Relaxed structures: W4GeSi7

Superlattices of W4GeSi7 and Ta4GeSi7 were built with (010) interfaces. Each has n planes of W and then n of Ta, and n was varied. Indices refer to the conventional cell of the ordered crystal (Imm2). On the tetragonal axes of the simpler crystal in which Si and Ge aren't told apart, (010) is of the type {110}. Each stands free: its atoms and lattice relaxed, so the two kinds of layer share one in-plane lattice. The two pure crystals are given unstrained, in the same structure.

W4GeSi7 (Imm2), relaxed in PBEsol (VASP):
{"group": "Imm2", "cell": {"a": 4.55, "b": 9.103, "c": 7.864}, "sites": [["Ge", "2b", 0, 0.5, 0.8332], ["Si", "2a", 0, 0, 0.1628], ["Si", "2a", 0, 0, 0.8346], ["Si", "2b", 0, 0.5, 0.1678], ["Si", "4d", 0, 0.2473, 0.6644], ["Si", "4d", 0, 0.2501, 0.3351], ["W", "2a", 0, 0, 0.5024], ["W", "2b", 0, 0.5, 0.497], ["W", "4d", 0, 0.248, 0.0017]]}

Ta2W2GeSi7 (Imm2), 1 + 1 superlattice, relaxed in r2SCAN (VASP):
{"group": "Imm2", "cell": {"a": 4.61, "b": 9.209, "c": 7.998}, "sites": [["Ge", "2b", 0, 0.5, 0.8326], ["Si", "2a", 0, 0, 0.163], ["Si", "2a", 0, 0, 0.8341], ["Si", "2b", 0, 0.5, 0.1693], ["Si", "4d", 0, 0.2468, 0.6653], ["Si", "4d", 0, 0.2493, 0.3342], ["Ta", "4d", 0, 0.2487, 0.0011], ["W", "2a", 0, 0, 0.5026], ["W", "2b", 0, 0.5, 0.4973]]}

Ta2W2GeSi7 (Imm2), 1 + 1 superlattice, relaxed in PBEsol (VASP):
{"group": "Imm2", "cell": {"a": 4.593, "b": 9.175, "c": 8.007}, "sites": [["Ge", "2b", 0, 0.5, 0.1675], ["Si", "2a", 0, 0, 0.1661], ["Si", "2a", 0, 0, 0.8366], ["Si", "2b", 0, 0.5, 0.8308], ["Si", "4d", 0, 0.2471, 0.3345], ["Si", "4d", 0, 0.2494, 0.6661], ["Ta", "4d", 0, 0.2488, 0.9989], ["W", "2a", 0, 0, 0.4975], ["W", "2b", 0, 0.5, 0.5026]]}

Ta2W2GeSi7 (Pm), 2 + 2 superlattice, relaxed in r2SCAN (VASP):
{"group": "Pm", "cell": {"a": 8.001, "b": 4.613, "c": 9.206, "beta": 90.01}, "sites": [["Ge", "1a", 0.8322, 0, 0.5013], ["Ge", "1b", 0.3327, 0.5, 0.9993], ["Si", "1a", 0.1629, 0, 0.9981], ["Si", "1a", 0.1691, 0, 0.5023], ["Si", "1a", 0.3339, 0, 0.2473], ["Si", "1a", 0.3347, 0, 0.7521], ["Si", "1a", 0.665, 0, 0.7541], ["Si", "1a", 0.6652, 0, 0.2446], ["Si", "1a", 0.8341, 0, 0.9982], ["Si", "1b", 0.1648, 0.5, 0.7489], ["Si", "1b", 0.1651, 0.5, 0.2513], ["Si", "1b", 0.3336, 0.5, 0.5023], ["Si", "1b", 0.6638, 0.5, 0.5025], ["Si", "1b", 0.6689, 0.5, 0.9984], ["Si", "1b", 0.8342, 0.5, 0.2484], ["Si", "1b", 0.8348, 0.5, 0.7509], ["Ta", "1a", 0.0011, 0, 0.248], ["Ta", "1a", 0.4982, 0, 0.5001], ["Ta", "1b", 0.0014, 0.5, 0.5004], ["Ta", "1b", 0.501, 0.5, 0.2515], ["W", "1a", 0.0018, 0, 0.7536], ["W", "1a", 0.5026, 0, 0.9982], ["W", "1b", 0.5017, 0.5, 0.7498], ["W", "1b", 0.9972, 0.5, 0.9983]]}

Ta2W2GeSi7 (Pm), 2 + 2 superlattice, relaxed in PBEsol (VASP):
{"group": "Pm", "cell": {"a": 8.009, "b": 4.596, "c": 9.174, "beta": 90.01}, "sites": [["Ge", "1a", 0.8321, 0, 0.5011], ["Ge", "1b", 0.3326, 0.5, 0.9995], ["Si", "1a", 0.1633, 0, 0.9984], ["Si", "1a", 0.169, 0, 0.502], ["Si", "1a", 0.3338, 0, 0.2476], ["Si", "1a", 0.3344, 0, 0.7519], ["Si", "1a", 0.6653, 0, 0.7537], ["Si", "1a", 0.6654, 0, 0.2451], ["Si", "1a", 0.8339, 0, 0.9984], ["Si", "1b", 0.1652, 0.5, 0.7489], ["Si", "1b", 0.1653, 0.5, 0.2513], ["Si", "1b", 0.3335, 0.5, 0.5021], ["Si", "1b", 0.6641, 0.5, 0.5023], ["Si", "1b", 0.6689, 0.5, 0.9986], ["Si", "1b", 0.8339, 0.5, 0.2486], ["Si", "1b", 0.8345, 0.5, 0.7508], ["Ta", "1a", 0.0011, 0, 0.248], ["Ta", "1a", 0.4983, 0, 0.5002], ["Ta", "1b", 0.0013, 0.5, 0.5005], ["Ta", "1b", 0.501, 0.5, 0.2513], ["W", "1a", 0.0017, 0, 0.7535], ["W", "1a", 0.5025, 0, 0.9982], ["W", "1b", 0.5017, 0.5, 0.7498], ["W", "1b", 0.9973, 0.5, 0.9984]]}

Ta4GeSi7 (Imm2), relaxed in PBEsol (VASP):
{"group": "Imm2", "cell": {"a": 4.627, "b": 9.248, "c": 8.19}, "sites": [["Ge", "2b", 0, 0.5, 0.8312], ["Si", "2a", 0, 0, 0.1653], ["Si", "2a", 0, 0, 0.8322], ["Si", "2b", 0, 0.5, 0.1705], ["Si", "4d", 0, 0.2471, 0.6669], ["Si", "4d", 0, 0.2491, 0.3325], ["Ta", "2a", 0, 0, 0.5015], ["Ta", "2b", 0, 0.5, 0.4984], ["Ta", "4d", 0, 0.2486, 0.0011]]}
